Relaxed structures: K2Sr3La2O7

A uniaxial stress strained K2Sr3La2O7 along [100]. Positive strain is tensile. Indices refer to the conventional cell of the ordered crystal (Immm). The atoms and the rest of the lattice relaxed, so that the only stress is the imposed one.

K2Sr3La2O7 (Immm), relaxed in PBEsol (Quantum ESPRESSO):
{"group": "Immm", "cell": {"a": 3.758, "b": 4.971, "c": 27.131}, "sites": [["K", "4j", 0, 0.5, 0.2244], ["La", "4j", 0, 0.5, 0.0712], ["O", "2c", 0, 0, 0.5], ["O", "4i", 0, 0, 0.063], ["O", "4i", 0, 0, 0.1972], ["O", "4i", 0, 0, 0.3807], ["Sr", "2b", 0, 0.5, 0.5], ["Sr", "4j", 0, 0.5, 0.3543]]}

K2Sr3La2O7 (Immm), -1.2% uniaxial strain along [100], relaxed in PBEsol (Quantum ESPRESSO):
{"group": "Immm", "cell": {"a": 3.713, "b": 4.987, "c": 27.219}, "sites": [["K", "4j", 0, 0.5, 0.2242], ["La", "4j", 0, 0.5, 0.0711], ["O", "2c", 0, 0, 0.5], ["O", "4i", 0, 0, 0.0631], ["O", "4i", 0, 0, 0.1977], ["O", "4i", 0, 0, 0.3803], ["Sr", "2b", 0, 0.5, 0.5], ["Sr", "4j", 0, 0.5, 0.3542]]}

K2Sr3La2O7 (Immm), +1.2% uniaxial strain along [100], relaxed in PBEsol (Quantum ESPRESSO):
{"group": "Immm", "cell": {"a": 3.804, "b": 4.954, "c": 27.046}, "sites": [["K", "4j", 0, 0.5, 0.2244], ["La", "4j", 0, 0.5, 0.0713], ["O", "2c", 0, 0, 0.5], ["O", "4i", 0, 0, 0.0628], ["O", "4i", 0, 0, 0.1967], ["O", "4i", 0, 0, 0.3811], ["Sr", "2b", 0, 0.5, 0.5], ["Sr", "4j", 0, 0.5, 0.3543]]}

K2Sr3La2O7 (Immm), +2.4% uniaxial strain along [100], relaxed in PBEsol (Quantum ESPRESSO):
{"group": "Immm", "cell": {"a": 3.849, "b": 4.936, "c": 26.975}, "sites": [["K", "4j", 0, 0.5, 0.2245], ["La", "4j", 0, 0.5, 0.0715], ["O", "2c", 0, 0, 0.5], ["O", "4i", 0, 0, 0.0627], ["O", "4i", 0, 0, 0.1962], ["O", "4i", 0, 0, 0.3815], ["Sr", "2b", 0, 0.5, 0.5], ["Sr", "4j", 0, 0.5, 0.3544]]}

K2Sr3La2O7 (Immm), +2.4% uniaxial strain along [100], other dimensions held, relaxed in PBEsol (Quantum ESPRESSO):
{"group": "Immm", "cell": {"a": 3.849, "b": 4.972, "c": 27.129}, "sites": [["K", "4j", 0, 0.5, 0.2245], ["La", "4j", 0, 0.5, 0.0712], ["O", "2c", 0, 0, 0.5], ["O", "4i", 0, 0, 0.0626], ["O", "4i", 0, 0, 0.1959], ["O", "4i", 0, 0, 0.3821], ["Sr", "2b", 0, 0.5, 0.5], ["Sr", "4j", 0, 0.5, 0.3547]]}
